Relaxed structures: Ba2LaSbO6

Films of Ba2LaSbO6 with (010) faces were cut to different thicknesses. Each has the bulk's composition, and bare surfaces. Indices refer to the conventional cell of the ordered crystal (C2/m). The in-plane lattice was held at the bulk's, and all atoms relaxed.

The (010) surface of Ba2LaSbO6 (C2/m), 6.1 Å film, relaxed in PBEsol (Quantum ESPRESSO):
20
Lattice="8.5908 -0.0001 0 -0.0595 6.1385 0 0 0 18.8679" pbc="T T F"
O 8.527 1.584 7.01
O 0.004 4.554 7.01
La 4.295 0 7.744
Ba 1.814 3.044 8.035
Ba 6.717 3.094 8.035
Sb 0 0 8.103
O 2.05 0.107 8.176
O 6.481 6.031 8.176
O 4.347 1.712 9.11
O 4.184 4.427 9.11
O 8.51 1.357 9.758
O 0.022 4.781 9.758
O 2.215 2.962 10.692
O 6.316 3.176 10.692
Ba 2.452 0.025 10.833
Sb 4.266 3.069 10.765
Ba 6.08 6.113 10.833
La -0.03 3.069 11.123
O 4.329 1.485 11.858
O 4.202 4.654 11.858

The (010) surface of Ba2LaSbO6 (C2/m), 9.1 Å film, relaxed in PBEsol (Quantum ESPRESSO):
30
Lattice="8.5908 -0.0001 0 -0.0595 6.1385 0 0 0 21.9034" pbc="T T F"
O 0.087 1.589 6.709
O 8.445 4.549 6.709
Sb 0 0 7.82
Ba 6.794 3.02 7.834
Ba 1.737 3.118 7.834
O 6.539 0.206 7.983
O 1.993 5.932 7.983
La 4.295 0 8.071
O 0.124 1.379 9.38
O 8.407 4.759 9.38
O 4.035 1.663 9.503
O 4.496 4.476 9.503
Ba 1.982 0.017 10.952
O 6.224 2.761 10.952
La -0.03 3.069 10.952
Sb 4.266 3.069 10.952
O 2.307 3.378 10.952
Ba 6.549 6.122 10.952
O 4.035 1.663 12.401
O 4.496 4.476 12.401
O 0.124 1.379 12.523
O 8.407 4.759 12.523
La 4.295 0 13.833
O 6.539 0.206 13.92
O 1.993 5.932 13.92
Sb 0 0 14.083
Ba 6.794 3.02 14.07
Ba 1.737 3.118 14.07
O 0.087 1.589 15.195
O 8.445 4.549 15.195

The (010) surface of Ba2LaSbO6 (C2/m), 12.1 Å film, relaxed in PBEsol (Quantum ESPRESSO):
40
Lattice="8.5908 -0.0001 0 -0.0595 6.1385 0 0 0 24.939" pbc="T T F"
O 0.096 1.579 6.827
O 8.435 4.559 6.827
Sb 0 0 7.933
La 4.295 0 7.909
Ba 6.784 3.015 7.974
Ba 1.747 3.123 7.974
O 6.538 0.213 8.095
O 1.994 5.925 8.095
O 4.045 1.687 9.311
O 4.486 4.452 9.311
O 0.127 1.373 9.526
O 8.404 4.765 9.526
O 6.242 2.752 10.806
Sb 4.266 3.069 10.796
O 2.289 3.387 10.806
Ba 2.06 0.019 10.873
Ba 6.472 6.119 10.873
La -0.03 3.069 11.123
O 4.031 1.644 12.178
O 4.501 4.494 12.178
O 0.235 1.425 12.761
O 8.296 4.713 12.761
La 4.295 0 13.816
Sb 0 0 14.143
O 6.615 0.318 14.133
Ba 2.206 3.05 14.066
Ba 6.325 3.088 14.066
O 1.917 5.821 14.133
O 4.139 1.696 15.413
O 4.393 4.443 15.413
O 0.22 1.382 15.628
O 8.311 4.756 15.628
O 6.319 2.856 16.844
O 2.212 3.282 16.844
Ba 6.072 0.054 16.965
La -0.03 3.069 17.03
Sb 4.266 3.069 17.006
Ba 2.459 6.085 16.965
O 4.17 1.49 18.112
O 4.362 4.649 18.112
